Relaxed structures: PbS2

Films of PbS2 were cut with (001) or (110) faces. Each has the bulk's composition, and bare surfaces. The in-plane lattice was held at the bulk's, and all atoms relaxed.

PbS2 (Pa-3), relaxed in HSE06:
{"group": "Pa-3", "cell": {"a": 6.937}, "sites": [["Pb", "4a", 0, 0, 0], ["S", "8c", 0.0862, 0.5862, 0.9138]]}

The (001) surface of PbS2 (Pa-3), 10.3 Å film, relaxed in HSE06:
18
Lattice="6.9374 0 0 0 6.9374 0 0 0 21.0565" pbc="T T F"
S 6.36 2.911 6.767
S 4.046 6.379 6.767
Pb 6.901 0.098 7.144
Pb 3.505 3.566 7.144
S 2.774 0.693 7.818
S 0.695 4.162 7.818
S 6.376 0.591 9.883
S 4.03 4.06 9.883
Pb 3.469 0 10.528
Pb 0 3.469 10.528
S 2.908 2.878 11.174
S 0.561 6.346 11.174
S 6.243 2.776 13.238
S 4.163 6.244 13.238
Pb 3.433 3.371 13.913
Pb 0.036 6.84 13.913
S 2.891 0.558 14.29
S 0.577 4.027 14.29

The (001) surface of PbS2 (Pa-3), 10.3 Å film, relaxed in PBEsol:
18
Lattice="6.854 0 0 0 6.854 0 0 0 21.0565" pbc="T T F"
S 6.295 2.903 6.808
S 3.986 6.33 6.808
Pb 6.805 0.094 7.167
Pb 3.475 3.521 7.167
S 2.713 0.729 7.865
S 0.714 4.156 7.865
S 6.29 0.597 9.879
S 3.991 4.024 9.879
Pb 3.427 0 10.528
Pb 0 3.427 10.528
S 2.863 2.83 11.177
S 0.564 6.257 11.177
S 6.14 2.698 13.192
S 4.141 6.125 13.192
Pb 3.378 3.333 13.89
Pb 0.048 6.76 13.89
S 2.868 0.524 14.248
S 0.559 3.951 14.248

The (001) surface of PbS2 (Pa-3), 10.3 Å film, relaxed in r2SCAN:
18
Lattice="6.9273 0 0 0 6.9273 0 0 0 21.0565" pbc="T T F"
S 6.368 2.935 6.784
S 4.023 6.399 6.784
Pb 6.889 0.101 7.133
Pb 3.502 3.565 7.133
S 2.746 0.725 7.839
S 0.718 4.189 7.839
S 6.367 0.593 9.874
S 4.024 4.057 9.874
Pb 3.464 0 10.528
Pb 0 3.464 10.528
S 2.904 2.87 11.182
S 0.56 6.334 11.182
S 6.21 2.739 13.218
S 4.181 6.202 13.218
Pb 3.425 3.362 13.923
Pb 0.039 6.826 13.923
S 2.905 0.529 14.273
S 0.559 3.992 14.273

The (110) surface of PbS2 (Pa-3), 9.7 Å film, relaxed in HSE06:
24
Lattice="6.9374 0 0 0 9.811 0 0 0 21.9697" pbc="T T F"
S 4.276 9.573 6.625
Pb 6.823 0.165 7.229
Pb 6.875 5.153 7.26
S 3.969 4.186 7.598
S 2.68 5.801 7.574
S 3.138 9.8 8.332
S 6.553 7.549 8.7
S 6.162 1.785 9.331
S 0.466 3.443 9.288
Pb 3.372 2.552 9.685
Pb 3.495 7.381 9.703
S 0.753 7.441 10.426
S 4.222 4.823 11.544
Pb 0.026 4.882 12.266
Pb 6.84 9.712 12.285
S 2.693 0.668 12.639
S 3.935 8.821 12.681
S 3.084 4.715 13.269
S 6.607 2.464 13.638
S 6.148 6.463 14.396
S 0.5 8.078 14.372
Pb 3.354 2.287 14.741
Pb 3.406 7.111 14.71
S 0.807 2.691 15.344

The (110) surface of PbS2 (Pa-3), 9.7 Å film, relaxed in PBEsol:
24
Lattice="6.854 0 0 0 9.693 0 0 0 21.9697" pbc="T T F"
S 4.254 9.357 6.769
Pb 6.712 5.153 7.31
Pb 6.804 0.219 7.352
S 2.619 5.742 7.641
S 3.923 4.137 7.67
S 3.07 0.016 8.425
S 6.471 7.518 8.796
S 0.464 3.465 9.336
S 6.095 1.78 9.464
Pb 3.294 2.548 9.789
Pb 3.505 7.297 9.767
S 0.768 7.297 10.525
S 4.195 4.819 11.445
Pb 0.078 4.819 12.202
Pb 6.721 9.568 12.181
S 2.668 0.643 12.506
S 3.891 8.651 12.634
S 3.044 4.598 13.174
S 6.497 2.407 13.544
S 6.046 6.374 14.329
S 0.496 7.979 14.3
Pb 3.377 2.204 14.618
Pb 3.285 6.964 14.66
S 0.827 2.759 15.201

The (110) surface of PbS2 (Pa-3), 9.7 Å film, relaxed in r2SCAN:
24
Lattice="6.9273 0 0 0 9.7967 0 0 0 21.9697" pbc="T T F"
S 4.261 9.554 6.691
Pb 6.824 0.219 7.269
Pb 6.834 5.187 7.255
S 3.969 4.182 7.627
S 2.679 5.803 7.58
S 3.11 0.007 8.393
S 6.552 7.576 8.726
S 0.467 3.485 9.292
S 6.165 1.809 9.396
Pb 3.344 2.573 9.742
Pb 3.521 7.367 9.726
S 0.764 7.4 10.458
S 4.228 4.846 11.512
Pb 0.057 4.879 12.244
Pb 6.807 9.672 12.228
S 2.701 0.64 12.574
S 3.931 8.761 12.678
S 3.088 4.67 13.244
S 6.574 2.442 13.577
S 0.506 8.064 14.342
S 6.142 6.443 14.39
Pb 3.361 2.231 14.701
Pb 3.371 7.059 14.715
S 0.797 2.692 15.278
